Crystal record: RbPtO6Br (P312)

RbPtO6Br was modelled from RbPtO6I (P312) by replacing I by Br.

r2SCAN: meta-GGA DFT (our DFT code), gave the structure
HSE06: hybrid DFT (our DFT code), at the r2SCAN geometry
PBEsol: plane-wave DFT (our DFT code), relaxed for itself

Computing times, on virtual CPUs of a shared AMD EPYC server
Method | k-points | One run
r2SCAN (our DFT code) | 6×6×4 | 31 s on 1 CPU
PBEsol (our DFT code) | 6×6×4 | 21 s on 1 CPU
r2SCAN+D3(BJ)-ATM (our DFT code) | 6×6×4 | 20 s on 1 CPU
TASK (VASP) | 6×6×4 | not given
CAM-B3LYP (VASP) | 3×3×2 | not given
HSE06 (our DFT code) | 3×3×2 | 31 s on 1 CPU
HSE06+BSE (VASP) | 7×7×5 | not given
One run is the wall time to compute the 9-atom cell from scratch, at fixed geometry with those k-points, plus any analysis of its bands, orbitals and charges, which differs between methods. The time of a method with +BSE in its name includes its semilocal bands and screening, but not the run whose gap it borrows.

Spin-orbit coupling is left out of the properties listed below, though the crystal holds Pt. The formation energy's elemental references include the Br2 molecule.

data_RbPtO6Br
_symmetry_space_group_name_H-M 'P312'
_symmetry_Int_Tables_number 149
_cell_length_a 5.04
_cell_length_b 5.04
_cell_length_c 6.404
_cell_angle_alpha 90
_cell_angle_beta 90
_cell_angle_gamma 120
loop_
_atom_site_label
_atom_site_fract_x
_atom_site_fract_y
_atom_site_fract_z
O1 0.6451 0.0223 0.3379
Rb1 0 0 0
Br1 0.6667 0.3333 0.5
Pt1 0.3333 0.6667 0.5

At 0 K, r2SCAN finds no imaginary vibration at the zone centre.

Property | r2SCAN | HSE06 | PBEsol
Band gap (eV) | 1.68 | 2.90 | 1.11
Formation energy (eV/atom) | −0.385 | n/a | −0.459
Volume per atom (Å³) | 15.65 | n/a | 15.61
Mean static permittivity | 8.0 | n/a | n/a
Bulk modulus (GPa) | n/a | n/a | 58
Harmonic-mean electron mass (m_e) | 1.960 | n/a | 2.129

In r2SCAN the gap is indirect; the valence edge is mainly O p and Pt d; the conduction edge is mainly O p. CAM-B3LYP typically makes a semiconductor's gap 2.5 eV too wide. The hybrid CAM-B3LYP in the program VASP disagrees on the band gap, giving 5.96 eV. TASK in the program VASP disagrees on the harmonic-mean electron mass, giving 3.683 m_e. Excitons were added by the Bethe-Salpeter equation (HSE06+BSE, in VASP), on r2SCAN bands moved rigidly to the gap of HSE06. In tests, such excitons' binding energies lay 10 to 90% above those of published calculations. The ions are held still. In a polar crystal their screening weakens the real binding, at times severalfold if it is well under 1 eV. HSE06's gap is often 1 to 3 eV too narrow in a wide-gap crystal, and about 1 eV in a thin film, which puts the excitons too low by as much, and an index up to 15% too high. In HSE06+BSE, the lowest direct exciton's binding energy is 1.26 eV and the lowest bright exciton's energy is 2.13 eV. The binding energy counts from the smallest direct gap, and that exciton is dark or weak.